Crystal record: Fe5Ge3 (I4/mcm)

This crystal was derived from Cr5Ge3 (I4/mcm) by replacing Cr by Fe.

Method
r2SCAN: meta-GGA DFT (VASP), gave the structure
PBEsol: plane-wave DFT (VASP), relaxed for itself
SevenNet-l3i5: machine-learned potential, relaxed for itself

Computing times, on virtual CPUs of a shared Intel Xeon server
Method | k-points | One run
r2SCAN (VASP) | 8×8×8 | not given
r2SCAN (GPAW) | 8×8×8 | 15 min on 8 CPUs
PBEsol (VASP) | 8×8×8 | not given
SevenNet-l3i5 | n/a | 1 s on 1 CPU
PBEsol+DMFT (w2dynamics) | 8×8×8 | not given
One run is the wall time to compute the 16-atom cell from scratch, at fixed geometry with those k-points, plus any analysis of its bands, orbitals and charges, which differs between methods. DMFT's k-points and times are for primitive cells, which can have fewer atoms, and one run covers its bands and all the iterations of its loop.

r2SCAN tends to overstate a metal's moments. The density of states is a broadened average over interpolated bands, and can be 20% or more from the value at the Fermi level itself. Bulk Fe5Ge3 was computed with parallel spins. At its relaxed geometry under PBEsol, one antiparallel start ends about 200 meV per magnetic atom higher, and no other order was tried. That test may not hold for r2SCAN, which finds much larger moments.

Structure
data_Fe5Ge3
_symmetry_space_group_name_H-M 'I4/mcm'
_symmetry_Int_Tables_number 140
_cell_length_a 9.225
_cell_length_b 9.225
_cell_length_c 4.824
_cell_angle_alpha 90
_cell_angle_beta 90
_cell_angle_gamma 90
loop_
_atom_site_label
_atom_site_fract_x
_atom_site_fract_y
_atom_site_fract_z
Fe1 0 0.5 0.25
Fe2 0.0764 0.2324 0
Ge1 0 0 0.25
Ge2 0.3342 0.1658 0

Stability
At 0 K, SevenNet-l3i5 finds it unstable against strain. In r2SCAN it is unstable against its elements.

Properties
Formation energy (eV/atom): r2SCAN gives 0.057, PBEsol gives −0.107, SevenNet-l3i5 gives −0.127
Spin moment per atom (μB): r2SCAN gives 1.52, PBEsol gives 1.15
Volume per atom (Å³): r2SCAN gives 12.83, PBEsol gives 12.03, SevenNet-l3i5 gives 12.74
Density of states within 0.4 eV of E_F (states/eV per atom): r2SCAN gives 0.65, PBEsol gives 0.88

It has no band gap in r2SCAN, and the states at the Fermi level are mainly Fe d. Dynamical mean-field theory (PBEsol+DMFT in w2dynamics; U = 6.6 eV and J = 0.82 eV on Fe d) describes the paramagnet at 600 K. Such results depend on U and J. The paramagnet is a metal whose quasiparticles are damped, so its mass enhancement is rough. It has a mass enhancement of 3.4 and unscreened d moments of up to 1.5 μB.

Experiment
A sample of this composition has been made, with a cell that fits P63/mmc (Gajić et al. (n.d.)).